Relaxed structures: CoNiW2P4

Shear strain was applied to CoNiW2P4 between [0001] and [1-100]. The strain is the decrease of the right angle between them, in hundredths of a radian. Only the atoms relaxed in the strained cells.

CoNiW2P4 (P-3m1), relaxed in PBEsol (VASP):
{"group": "P-3m1", "cell": {"a": 3.294, "c": 11.094}, "sites": [["Co", "1a", 0, 0, 0], ["Ni", "1b", 0, 0, 0.5], ["P", "2d", "1/3", "2/3", 0.1054], ["P", "2d", "1/3", "2/3", 0.3871], ["W", "2c", 0, 0, 0.2478]]}

CoNiW2P4 (P-3m1), +1.5% shear strain between [0001] and [1-100], relaxed in r2SCAN (VASP):
{"group": "C2/m", "cell": {"a": 5.733, "b": 3.31, "c": 11.156, "beta": 90.86}, "sites": [["Co", "2a", 0, 0, 0], ["Ni", "2c", 0, 0, 0.5], ["P", "4i", 0.1668, 0.5, 0.1063], ["P", "4i", 0.1678, 0.5, 0.3858], ["W", "4i", 0.0006, 0, 0.2478]]}

CoNiW2P4 (P-3m1), +1.5% shear strain between [0001] and [1-100], relaxed in PBEsol (VASP):
{"group": "C2/m", "cell": {"a": 5.704, "b": 3.293, "c": 11.095, "beta": 90.86}, "sites": [["Co", "2a", 0, 0, 0], ["Ni", "2c", 0, 0, 0.5], ["P", "4i", 0.1668, 0.5, 0.1054], ["P", "4i", 0.1676, 0.5, 0.3871], ["W", "4i", 0.0005, 0, 0.2478]]}

CoNiW2P4 (P-3m1), +3% shear strain between [0001] and [1-100], relaxed in r2SCAN (VASP):
{"group": "C2/m", "cell": {"a": 5.734, "b": 3.31, "c": 11.157, "beta": 91.72}, "sites": [["Co", "2a", 0, 0, 0], ["Ni", "2c", 0, 0, 0.5], ["P", "4i", 0.1667, 0.5, 0.1062], ["P", "4i", 0.1688, 0.5, 0.3858], ["W", "4i", 0.0011, 0, 0.2478]]}

CoNiW2P4 (P-3m1), +3% shear strain between [0001] and [1-100], relaxed in PBEsol (VASP):
{"group": "C2/m", "cell": {"a": 5.705, "b": 3.293, "c": 11.096, "beta": 91.72}, "sites": [["Co", "2a", 0, 0, 0], ["Ni", "2c", 0, 0, 0.5], ["P", "4i", 0.1668, 0.5, 0.1053], ["P", "4i", 0.1683, 0.5, 0.3871], ["W", "4i", 0.0009, 0, 0.2478]]}

CoNiW2P4 (P-3m1), +4.5% shear strain between [0001] and [1-100], relaxed in r2SCAN (VASP):
{"group": "C2/m", "cell": {"a": 5.735, "b": 3.31, "c": 11.158, "beta": 92.58}, "sites": [["Co", "2a", 0, 0, 0], ["Ni", "2c", 0, 0, 0.5], ["P", "4i", 0.1665, 0.5, 0.1062], ["P", "4i", 0.1694, 0.5, 0.3857], ["W", "4i", 0.0015, 0, 0.2477]]}

CoNiW2P4 (P-3m1), +4.5% shear strain between [0001] and [1-100], relaxed in PBEsol (VASP):
{"group": "C2/m", "cell": {"a": 5.705, "b": 3.293, "c": 11.098, "beta": 92.58}, "sites": [["Co", "2a", 0, 0, 0], ["Ni", "2c", 0, 0, 0.5], ["P", "4i", 0.1666, 0.5, 0.1053], ["P", "4i", 0.1688, 0.5, 0.3871], ["W", "4i", 0.0013, 0, 0.2478]]}
